Computed properties of Rb2PbO2 (P212121)

Rb2PbO2 was derived from Na2SnO2 (P212121) by replacing Sn by Pb, then replacing Na by Rb.

How was it computed?
We optimised the atoms and lattice with plane-wave PBEsol in our DFT code, keeping the symmetry. We then ran the hybrid HSE06@PBE (GPAW) on the result. For comparison we relaxed it with the machine-learned potential MACE-MPA-0.

Computing times, on virtual CPUs of a shared Intel Xeon (Granite Rapids) server
Method | k-points | One run
PBEsol (our DFT code) | 4×3×2 | 3.1 min on 1 CPU
r2SCAN (our DFT code) | 4×3×2 | 95 s on 2 CPUs
HSE06@PBE (GPAW) | 2×2×1 | not given
MACE-MPA-0 | n/a | under 1 s on 1 CPU
One run is the wall time to compute the 20-atom cell from scratch, at fixed geometry with those k-points, plus any analysis of its bands, orbitals and charges, which differs between methods.

Spin-orbit coupling is left out of the properties listed below, though the crystal holds Pb. In PBEsol, the conduction edge lies off the points of symmetry and was only roughly located, which at times puts the electron mass 10% or more off.

Where are the atoms?
data_Rb2PbO2
_symmetry_space_group_name_H-M 'P212121'
_symmetry_Int_Tables_number 19
_cell_length_a 5.792
_cell_length_b 7.541
_cell_length_c 11.243
_cell_angle_alpha 90
_cell_angle_beta 90
_cell_angle_gamma 90
loop_
_atom_site_label
_atom_site_fract_x
_atom_site_fract_y
_atom_site_fract_z
O1 0.5103 0.0925 0.0689
O2 0.1191 0.3245 0.5604
Rb1 0.0014 0.1122 0.0811
Rb2 0.4939 0.3695 0.2369
Pb1 0.0032 0.6136 0.0604

Rb has 4 O at 2.76 to 3.11 Å; Pb has 3 O at 2.13 to 2.24 Å.

What does the calculation predict?
Property | Method and value
Band gap (eV) | PBEsol gives 2.40, HSE06@PBE gives 3.47
Formation energy (eV/atom) | PBEsol gives −1.239, MACE-MPA-0 gives −1.306
Volume per atom (Å³) | PBEsol gives 24.55, MACE-MPA-0 gives 26.34
Bulk modulus (GPa) | PBEsol gives 19, MACE-MPA-0 gives 14
Harmonic-mean electron mass (m_e) | PBEsol gives 1.101
Harmonic-mean hole mass (m_e) | PBEsol gives 2.89

In PBEsol the gap is indirect; the valence edge is mainly O p.

What is known of its stability?
At 0 K, PBEsol finds no imaginary vibration at the zone centre.